Relaxed structures: AuPb2Sn2

Biaxial strain was applied to AuPb2Sn2 in the (001) plane. Positive strain is tensile. Indices refer to the conventional cell of the ordered crystal (Ccc2). The atoms and the rest of the lattice relaxed, so that the only stress is the imposed one.

AuPb2Sn2 (Ccc2), relaxed in PBEsol (VASP):
{"group": "Ccc2", "cell": {"a": 6.686, "b": 11.865, "c": 6.715}, "sites": [["Au", "4c", 0.25, 0.25, 0.4879], ["Pb", "8d", 0.1009, 0.1202, 0.8342], ["Sn", "8d", 0.0756, 0.376, 0.1718]]}

AuPb2Sn2 (Ccc2), relaxed in rev-vdW-DF2 (CP2K):
{"group": "Ccc2", "cell": {"a": 6.883, "b": 12.316, "c": 6.896}, "sites": [["Au", "4c", 0.25, 0.25, 0.4878], ["Pb", "8d", 0.0982, 0.1207, 0.8339], ["Sn", "8d", 0.0743, 0.3755, 0.1722]]}

AuPb2Sn2 (Ccc2), -1% biaxial strain in the (001) plane, relaxed in r2SCAN (VASP):
{"group": "Ccc2", "cell": {"a": 6.678, "b": 11.976, "c": 6.82}, "sites": [["Au", "4c", 0.25, 0.25, 0.4865], ["Pb", "8d", 0.1029, 0.1196, 0.8348], ["Sn", "8d", 0.0737, 0.3755, 0.1719]]}

AuPb2Sn2 (Ccc2), -1% biaxial strain in the (001) plane, relaxed in PBEsol (VASP):
{"group": "Ccc2", "cell": {"a": 6.62, "b": 11.746, "c": 6.796}, "sites": [["Au", "4c", 0.25, 0.25, 0.9887], ["Pb", "8d", 0.1025, 0.3797, 0.3335], ["Sn", "8d", 0.079, 0.1241, 0.6721]]}

AuPb2Sn2 (Ccc2), -1% biaxial strain in the (001) plane, relaxed in rev-vdW-DF2 (CP2K):
{"group": "Ccc2", "cell": {"a": 6.814, "b": 12.198, "c": 6.978}, "sites": [["Au", "4c", 0.25, 0.25, 0.5113], ["Pb", "8d", 0.1001, 0.3792, 0.167], ["Sn", "8d", 0.0779, 0.1246, 0.8273]]}

AuPb2Sn2 (Ccc2), +1% biaxial strain in the (001) plane, relaxed in r2SCAN (VASP):
{"group": "Ccc2", "cell": {"a": 6.813, "b": 12.217, "c": 6.637}, "sites": [["Au", "4c", 0.25, 0.25, 0.9845], ["Pb", "8d", 0.0988, 0.3808, 0.3369], ["Sn", "8d", 0.0655, 0.1238, 0.6709]]}

AuPb2Sn2 (Ccc2), +1% biaxial strain in the (001) plane, relaxed in PBEsol (VASP):
{"group": "Ccc2", "cell": {"a": 6.753, "b": 11.984, "c": 6.62}, "sites": [["Au", "4c", 0.25, 0.25, 0.9868], ["Pb", "8d", 0.0986, 0.38, 0.3354], ["Sn", "8d", 0.0712, 0.1237, 0.6713]]}

AuPb2Sn2 (Ccc2), +1% biaxial strain in the (001) plane, relaxed in rev-vdW-DF2 (CP2K):
{"group": "Ccc2", "cell": {"a": 6.952, "b": 12.445, "c": 6.802}, "sites": [["Au", "4c", 0.25, 0.25, 0.9868], ["Pb", "8d", 0.0958, 0.3794, 0.335], ["Sn", "8d", 0.0701, 0.1241, 0.6717]]}

AuPb2Sn2 (Ccc2), +2% biaxial strain in the (001) plane, relaxed in r2SCAN (VASP):
{"group": "Ccc2", "cell": {"a": 6.881, "b": 12.338, "c": 6.55}, "sites": [["Au", "4c", 0.25, 0.25, 0.9831], ["Pb", "8d", 0.0972, 0.3808, 0.3381], ["Sn", "8d", 0.0616, 0.1235, 0.6704]]}

AuPb2Sn2 (Ccc2), +2% biaxial strain in the (001) plane, relaxed in PBEsol (VASP):
{"group": "Ccc2", "cell": {"a": 6.82, "b": 12.102, "c": 6.536}, "sites": [["Au", "4c", 0.25, 0.25, 0.9853], ["Pb", "8d", 0.0969, 0.38, 0.3368], ["Sn", "8d", 0.067, 0.1235, 0.6706]]}

AuPb2Sn2 (Ccc2), +2% biaxial strain in the (001) plane, relaxed in rev-vdW-DF2 (CP2K):
{"group": "Ccc2", "cell": {"a": 7.021, "b": 12.568, "c": 6.712}, "sites": [["Au", "4c", 0.25, 0.25, 0.9856], ["Pb", "8d", 0.0943, 0.3795, 0.3359], ["Sn", "8d", 0.0664, 0.1239, 0.6713]]}

AuPb2Sn2 (Ccc2), +2% biaxial strain in the (001) plane, other dimensions held, relaxed in r2SCAN (VASP):
{"group": "Ccc2", "cell": {"a": 6.881, "b": 12.338, "c": 6.735}, "sites": [["Au", "4c", 0.25, 0.25, 0.9838], ["Pb", "8d", 0.1, 0.3793, 0.3378], ["Sn", "8d", 0.0639, 0.1264, 0.6703]]}

AuPb2Sn2 (Ccc2), +2% biaxial strain in the (001) plane, other dimensions held, relaxed in PBEsol (VASP):
{"group": "Ccc2", "cell": {"a": 6.82, "b": 12.102, "c": 6.715}, "sites": [["Au", "4c", 0.25, 0.25, 0.9864], ["Pb", "8d", 0.099, 0.3787, 0.3357], ["Sn", "8d", 0.0701, 0.1257, 0.6711]]}

AuPb2Sn2 (Ccc2), +2% biaxial strain in the (001) plane, other dimensions held, relaxed in rev-vdW-DF2 (CP2K):
{"group": "Ccc2", "cell": {"a": 7.021, "b": 12.568, "c": 6.893}, "sites": [["Au", "4c", 0.25, 0.25, 0.9865], ["Pb", "8d", 0.096, 0.3782, 0.3352], ["Sn", "8d", 0.0692, 0.1261, 0.6715]]}
